Relaxed structures: Ca2Sb2O7

One point defect at a time was put into Ca2Sb2O7: O vacancy (next to 4 Ca); Ca vacancy; Ca-on-Sb antisite. The perfect cell has 44 atoms. Its lattice was held, and the atoms relaxed.

A neutral O vacancy (next to 4 Ca) in Ca2Sb2O7 (Fd-3m), 44-atom cell, relaxed in r2SCAN:
{"group": "P-4m2", "cell": {"a": 7.313, "c": 10.342}, "sites": [["Ca", "4j", 0, 0.2471, 0.6203], ["Ca", "4k", 0.2336, 0.5, 0.8621], ["O", "1d", 0, 0, 0.5], ["O", "2e", 0, 0, 0.1939], ["O", "2f", 0.5, 0.5, 0.2907], ["O", "2g", 0, 0.5, 0.0462], ["O", "2g", 0, 0.5, 0.4473], ["O", "2g", 0, 0.5, 0.7449], ["O", "4h", 0.2084, 0.2084, 0], ["O", "4i", 0.3024, 0.3024, 0.5], ["O", "8l", 0.1998, 0.2999, 0.249], ["Sb", "4j", 0, 0.2513, 0.1235], ["Sb", "4k", 0.2502, 0.5, 0.3739]]}

A neutral O vacancy (next to 4 Ca) in Ca2Sb2O7 (Fd-3m), 44-atom cell, relaxed in PBEsol:
{"group": "P-4m2", "cell": {"a": 7.321, "c": 10.353}, "sites": [["Ca", "4j", 0, 0.2467, 0.6197], ["Ca", "4k", 0.2313, 0.5, 0.8611], ["O", "1d", 0, 0, 0.5], ["O", "2e", 0, 0, 0.1951], ["O", "2f", 0.5, 0.5, 0.2882], ["O", "2g", 0, 0.5, 0.0435], ["O", "2g", 0, 0.5, 0.4488], ["O", "2g", 0, 0.5, 0.7441], ["O", "4h", 0.2112, 0.2112, 0], ["O", "4i", 0.3008, 0.3008, 0.5], ["O", "8l", 0.2017, 0.2983, 0.2489], ["Sb", "4j", 0, 0.2515, 0.1232], ["Sb", "4k", 0.2503, 0.5, 0.3738]]}

A neutral Ca vacancy in Ca2Sb2O7 (Fd-3m), 44-atom cell, spin-polarized, relaxed in r2SCAN:
{"group": "P2/m", "cell": {"a": 7.313, "b": 7.313, "c": 10.342, "beta": 90.0}, "sites": [["Ca", "1a", 0, 0, 0], ["Ca", "1f", 0, 0.5, 0.5], ["Ca", "1h", 0.5, 0.5, 0.5], ["Ca", "4o", 0.2597, 0.2614, 0.7467], ["O", "2m", 0.2314, 0, 0.1789], ["O", "2m", 0.2448, 0, 0.8675], ["O", "2m", 0.2506, 0, 0.575], ["O", "2n", 0.2443, 0.5, 0.3234], ["O", "2n", 0.2493, 0.5, 0.9267], ["O", "2n", 0.2517, 0.5, 0.6228], ["O", "4o", 0.0486, 0.3008, 0.1245], ["O", "4o", 0.0509, 0.1993, 0.3754], ["O", "4o", 0.4469, 0.1978, 0.3754], ["O", "4o", 0.4507, 0.3091, 0.1303], ["Sb", "1b", 0, 0.5, 0], ["Sb", "1c", 0, 0, 0.5], ["Sb", "1e", 0.5, 0.5, 0], ["Sb", "1g", 0.5, 0, 0.5], ["Sb", "4o", 0.2498, 0.2493, 0.2481]]}

A neutral Ca vacancy in Ca2Sb2O7 (Fd-3m), 44-atom cell, spin-polarized, relaxed in PBEsol:
{"group": "P2/m", "cell": {"a": 7.321, "b": 7.321, "c": 10.353, "beta": 90.0}, "sites": [["Ca", "1a", 0, 0, 0], ["Ca", "1f", 0, 0.5, 0.5], ["Ca", "1h", 0.5, 0.5, 0.5], ["Ca", "4o", 0.2579, 0.2574, 0.749], ["O", "2m", 0.2318, 0, 0.1784], ["O", "2m", 0.2356, 0, 0.8645], ["O", "2m", 0.2506, 0, 0.5759], ["O", "2n", 0.2452, 0.5, 0.3265], ["O", "2n", 0.2492, 0.5, 0.9246], ["O", "2n", 0.25, 0.5, 0.6228], ["O", "4o", 0.048, 0.3, 0.1247], ["O", "4o", 0.0496, 0.2021, 0.3761], ["O", "4o", 0.4498, 0.2003, 0.3755], ["O", "4o", 0.4534, 0.308, 0.1311], ["Sb", "1b", 0, 0.5, 0], ["Sb", "1c", 0, 0, 0.5], ["Sb", "1e", 0.5, 0.5, 0], ["Sb", "1g", 0.5, 0, 0.5], ["Sb", "4o", 0.2503, 0.2494, 0.2483]]}

A neutral Ca-on-Sb antisite in Ca2Sb2O7 (Fd-3m), 44-atom cell, spin-polarized, relaxed in r2SCAN:
{"group": "P2/m", "cell": {"a": 7.313, "b": 7.313, "c": 10.342, "beta": 90.0}, "sites": [["Ca", "1a", 0, 0, 0], ["Ca", "1d", 0.5, 0, 0], ["Ca", "1f", 0, 0.5, 0.5], ["Ca", "1g", 0.5, 0, 0.5], ["Ca", "1h", 0.5, 0.5, 0.5], ["Ca", "4o", 0.253, 0.2453, 0.7467], ["O", "2m", 0.2264, 0, 0.5939], ["O", "2m", 0.2513, 0, 0.1757], ["O", "2m", 0.2559, 0, 0.8786], ["O", "2n", 0.2266, 0.5, 0.3175], ["O", "2n", 0.2439, 0.5, 0.6229], ["O", "2n", 0.2491, 0.5, 0.9229], ["O", "4o", 0.0511, 0.2973, 0.1232], ["O", "4o", 0.0634, 0.2027, 0.3788], ["O", "4o", 0.4439, 0.2996, 0.1175], ["O", "4o", 0.4597, 0.2309, 0.3625], ["Sb", "1b", 0, 0.5, 0], ["Sb", "1c", 0, 0, 0.5], ["Sb", "1e", 0.5, 0.5, 0], ["Sb", "4o", 0.2536, 0.252, 0.2495]]}

A neutral Ca-on-Sb antisite in Ca2Sb2O7 (Fd-3m), 44-atom cell, spin-polarized, relaxed in PBEsol:
{"group": "P2/m", "cell": {"a": 7.321, "b": 7.321, "c": 10.353, "beta": 90.0}, "sites": [["Ca", "1a", 0, 0, 0], ["Ca", "1d", 0.5, 0, 0], ["Ca", "1f", 0, 0.5, 0.5], ["Ca", "1g", 0.5, 0, 0.5], ["Ca", "1h", 0.5, 0.5, 0.5], ["Ca", "4o", 0.2508, 0.2453, 0.7457], ["O", "2m", 0.228, 0, 0.5927], ["O", "2m", 0.2513, 0, 0.1735], ["O", "2m", 0.2525, 0, 0.8765], ["O", "2n", 0.2277, 0.5, 0.3196], ["O", "2n", 0.2437, 0.5, 0.6235], ["O", "2n", 0.2492, 0.5, 0.9214], ["O", "4o", 0.0502, 0.2957, 0.123], ["O", "4o", 0.0605, 0.2045, 0.3783], ["O", "4o", 0.4466, 0.2974, 0.1178], ["O", "4o", 0.4605, 0.2297, 0.3633], ["Sb", "1b", 0, 0.5, 0], ["Sb", "1c", 0, 0, 0.5], ["Sb", "1e", 0.5, 0.5, 0], ["Sb", "4o", 0.2539, 0.2517, 0.2499]]}
